Relaxed structures: BeZnO2

Biaxial strain was applied to BeZnO2 in the (001) plane. Positive strain is tensile. Indices refer to the conventional cell of the ordered crystal (Pmn21). The atoms and the rest of the lattice relaxed, so that the only stress is the imposed one.

BeZnO2 (Pmn21), relaxed in PBE (VASP):
{"group": "Pmn2_1", "cell": {"a": 2.937, "b": 5.402, "c": 4.724}, "sites": [["Be", "2a", 0, 0.4184, 0.3073], ["O", "2a", 0, 0.1269, 0.2245], ["O", "2a", 0, 0.455, 0.6659], ["Zn", "2a", 0, 0.1082, 0.8024]]}

BeZnO2 (Pmn21), -1% biaxial strain in the (001) plane, relaxed in PBE (VASP):
{"group": "Pmn2_1", "cell": {"a": 2.908, "b": 5.348, "c": 4.763}, "sites": [["Be", "2a", 0, 0.4185, 0.3064], ["O", "2a", 0, 0.1265, 0.2231], ["O", "2a", 0, 0.455, 0.664], ["Zn", "2a", 0, 0.1091, 0.8065]]}

BeZnO2 (Pmn21), -2% biaxial strain in the (001) plane, relaxed in PBE (VASP):
{"group": "Pmn2_1", "cell": {"a": 2.878, "b": 5.294, "c": 4.803}, "sites": [["Be", "2a", 0, 0.4185, 0.3053], ["O", "2a", 0, 0.1259, 0.2219], ["O", "2a", 0, 0.455, 0.6618], ["Zn", "2a", 0, 0.1102, 0.8109]]}

BeZnO2 (Pmn21), -3% biaxial strain in the (001) plane, relaxed in PBE (VASP):
{"group": "Pmn2_1", "cell": {"a": 2.849, "b": 5.24, "c": 4.843}, "sites": [["Be", "2a", 0, 0.4186, 0.3041], ["O", "2a", 0, 0.1252, 0.2207], ["O", "2a", 0, 0.4549, 0.6596], ["Zn", "2a", 0, 0.1113, 0.8156]]}

BeZnO2 (Pmn21), -3% biaxial strain in the (001) plane, other dimensions held, relaxed in PBE (VASP):
{"group": "Pmn2_1", "cell": {"a": 2.849, "b": 5.24, "c": 4.724}, "sites": [["Be", "2a", 0, 0.4186, 0.3054], ["O", "2a", 0, 0.1253, 0.2242], ["O", "2a", 0, 0.4577, 0.6609], ["Zn", "2a", 0, 0.1127, 0.8095]]}
